Relaxed structures: Mg2ZnO3

In Mg2ZnO3, one O atom in 12 (site 1 of 3) was replaced by S or Cl. All runs used one cell of 24 atoms, in which the atoms and the lattice relaxed.

Mg2ZnO3 (Ama2), relaxed in r2SCAN+D4:
{"group": "Ama2", "cell": {"a": 5.572, "b": 7.877, "c": 7.835}, "sites": [["Mg", "4a", 0, 0, 0.5014], ["Mg", "4b", 0.25, 0.1259, 0.1244], ["O", "4a", 0, 0, 0.002], ["O", "4b", 0.25, 0.123, 0.3747], ["O", "4b", 0.25, 0.3739, 0.123], ["Zn", "4b", 0.25, 0.3742, 0.3745]]}

S substituting for O (site 1 of 3) in Mg2ZnO3 (Ama2), 1 in 12, relaxed in r2SCAN:
24
Lattice="0 0 7.9197 5.7658 3.9644 3.9599 -5.7868 3.9947 -3.9599" pbc="T T T"
O -4.299 5.01 -0.923
Mg -2.897 3.969 0.011
Mg -0.01 3.98 0.015
O 1.472 3.042 1.014
O -1.493 4.917 1.014
Zn -4.089 2.915 2.889
Zn 4.068 5.044 2.889
Zn 1.373 2.995 2.981
Zn -1.394 4.964 2.981
Mg 0 0 3.974
O -2.796 3.977 3.983
O -0.01 3.98 3.977
O 2.775 3.982 3.983
O -1.476 1.043 4.87
Mg -1.4 2.989 4.933
Mg 1.379 4.97 4.933
O 1.455 6.916 4.87
Mg 4.034 2.871 5.041
Mg -4.055 5.088 5.041
O -1.488 3.064 6.891
O 1.467 4.895 6.891
O 4.278 2.949 6.997
S 0 0 7.851
Mg 2.877 3.99 7.931

S substituting for O (site 1 of 3) in Mg2ZnO3 (Ama2), 1 in 12, relaxed in PBEsol:
24
Lattice="0 0 7.9171 5.7777 3.9718 3.9586 -5.7974 4.0004 -3.9586" pbc="T T T"
O -4.306 5.022 -0.918
Mg -2.902 3.973 0.017
Mg -0.01 3.986 0.018
O 1.472 3.047 1.014
O -1.492 4.926 1.014
Zn -4.113 2.919 2.89
Zn 4.093 5.054 2.89
Zn 1.38 3.001 2.978
Zn -1.399 4.971 2.978
Mg 0 0 3.974
O -2.806 3.979 3.97
O -0.01 3.986 3.967
O 2.786 3.993 3.97
O -1.475 1.041 4.872
Mg -1.403 2.991 4.925
Mg 1.383 4.981 4.925
O 1.455 6.931 4.872
Mg 4.038 2.876 5.039
Mg -4.058 5.096 5.039
O -1.49 3.067 6.89
O 1.47 4.906 6.89
O 4.286 2.95 7
S 0 0 7.856
Mg 2.882 3.999 7.934

S substituting for O (site 1 of 3) in Mg2ZnO3 (Ama2), 1 in 12, relaxed in r2SCAN+D4:
24
Lattice="0 0 7.8979 5.7501 3.9531 3.9489 -5.7733 3.9867 -3.9489" pbc="T T T"
O -4.29 4.998 -0.92
Mg -2.891 3.96 0.011
Mg -0.012 3.97 0.015
O 1.466 3.034 1.011
O -1.49 4.906 1.011
Zn -4.077 2.909 2.882
Zn 4.054 5.031 2.882
Zn 1.367 2.986 2.973
Zn -1.39 4.953 2.973
Mg 0 0 3.964
O -2.789 3.969 3.973
O -0.012 3.97 3.966
O 2.766 3.971 3.973
O -1.472 1.042 4.855
Mg -1.396 2.982 4.92
Mg 1.373 4.958 4.92
O 1.449 6.898 4.855
Mg 4.022 2.863 5.027
Mg -4.045 5.076 5.027
O -1.485 3.058 6.872
O 1.462 4.882 6.872
O 4.267 2.942 6.978
S 0 0 7.827
Mg 2.868 3.98 7.908

S substituting for O (site 1 of 3) in Mg2ZnO3 (Ama2), 1 in 12, relaxed in HSE06:
24
Lattice="0 0 7.936 5.7732 3.9767 3.968 -5.784 3.9923 -3.968" pbc="T T T"
O -4.294 5.01 -0.927
Mg -2.894 3.97 0.01
Mg -0.005 3.984 0.01
O -1.489 4.921 1.014
Zn -4.097 2.913 2.893
Zn 4.086 5.056 2.893
Zn 1.382 3.002 2.988
Zn -1.393 4.967 2.988
Mg 0 0 3.973
O -2.795 3.979 3.991
O -0.005 3.984 3.99
O 2.784 3.99 3.991
O -1.475 1.043 4.877
Mg -1.397 2.992 4.943
Mg 1.387 4.977 4.943
O 1.465 6.926 4.877
Mg 4.037 2.877 5.055
Mg -4.048 5.092 5.055
O -1.484 3.069 6.902
O 1.474 4.9 6.902
O 4.283 2.959 7.009
S 0 0 7.895
Mg 2.883 3.999 7.946
O 1.479 3.048 8.95

Cl substituting for O (site 1 of 3) in Mg2ZnO3 (Ama2), 1 in 12, relaxed in r2SCAN:
24
Lattice="0 0 7.9538 5.7395 3.9815 3.9769 -5.7648 4.0173 -3.9769" pbc="T T T"
O -4.31 5.01 -0.947
Mg -2.888 4.008 0.013
Mg -0.013 3.999 0.021
O -1.474 4.983 0.997
Zn -3.836 2.859 2.863
Zn 3.81 5.14 2.863
Zn 1.339 2.989 2.985
Zn -1.364 5.009 2.985
Mg 0 0 4.016
O -2.797 4.004 4.015
O -0.013 3.999 3.989
O 2.772 3.995 4.015
O -1.476 1.037 4.93
O 1.45 6.962 4.93
Mg -1.375 3.003 4.964
Mg 1.35 4.996 4.964
Mg 3.973 2.884 5.085
Mg -3.998 5.115 5.085
O -1.48 3.069 6.935
O 1.455 4.929 6.935
O 4.284 2.989 7.007
Cl 0 0 7.835
Mg 2.863 3.991 7.967
O 1.449 3.015 8.951

Cl substituting for O (site 1 of 3) in Mg2ZnO3 (Ama2), 1 in 12, relaxed in PBEsol:
24
Lattice="0 0 7.9502 5.7512 3.9835 3.9751 -5.7822 4.0276 -3.9751" pbc="T T T"
O -1.486 3.074 -1.017
O -4.324 5.024 -0.941
Mg -2.898 4.015 0.018
Mg -0.016 4.006 0.025
O -1.477 4.992 0.997
Zn -3.866 2.866 2.868
Zn 3.835 5.145 2.868
Zn 1.342 2.992 2.982
Zn -1.373 5.019 2.982
Mg 0 0 4.019
O -2.81 4.008 4.002
O -0.016 4.006 3.975
O 2.779 4.003 4.002
O -1.477 1.037 4.932
O 1.446 6.975 4.932
Mg -1.382 3.006 4.955
Mg 1.351 5.005 4.955
Mg 3.976 2.886 5.082
Mg -4.007 5.125 5.082
O 1.455 4.937 6.934
O 4.293 2.987 7.009
Cl 0 0 7.825
Mg 2.867 3.996 7.968
O 1.446 3.019 8.948

Cl substituting for O (site 1 of 3) in Mg2ZnO3 (Ama2), 1 in 12, relaxed in r2SCAN+D4:
24
Lattice="0 0 7.9326 5.7225 3.9707 3.9663 -5.7494 4.009 -3.9663" pbc="T T T"
O -4.3 4.997 -0.944
Mg -2.881 4 0.012
Mg -0.013 3.99 0.022
O -1.47 4.973 0.993
Zn -3.821 2.852 2.856
Zn 3.794 5.128 2.856
Zn 1.334 2.981 2.977
Zn -1.361 4.999 2.977
Mg 0 0 4.007
O -2.79 3.996 4.007
O -0.013 3.99 3.978
O 2.763 3.984 4.007
O -1.471 1.035 4.916
O 1.445 6.945 4.916
Mg -1.371 2.996 4.951
Mg 1.344 4.984 4.951
Mg 3.964 2.878 5.071
Mg -3.991 5.102 5.071
O -1.476 3.063 6.917
O 1.449 4.916 6.917
O 4.273 2.982 6.988
Cl 0 0 7.806
Mg 2.854 3.98 7.945
O 1.443 3.007 8.926

Cl substituting for O (site 1 of 3) in Mg2ZnO3 (Ama2), 1 in 12, relaxed in HSE06:
24
Lattice="0 0 7.9733 5.7468 3.9901 3.9866 -5.7667 4.0182 -3.9866" pbc="T T T"
O -4.305 5.013 -0.951
Mg -2.888 4.009 0.011
Mg -0.01 4.004 0.016
O -1.475 4.987 0.997
Zn -3.857 2.863 2.869
Zn 3.837 5.146 2.869
Zn 1.344 2.996 2.992
Zn -1.364 5.012 2.992
Mg 0 0 4.015
O -2.802 4.006 4.022
O -0.01 4.004 4.005
O 2.782 4.003 4.022
O -1.476 1.036 4.939
O 1.456 6.972 4.939
Mg -1.377 3.006 4.974
Mg 1.357 5.002 4.974
Mg 3.969 2.886 5.103
Mg -3.989 5.122 5.103
O -1.48 3.074 6.949
O 1.46 4.934 6.949
O 4.285 2.995 7.022
Cl 0 0 7.886
Mg 2.868 3.999 7.984
O 1.455 3.021 8.971
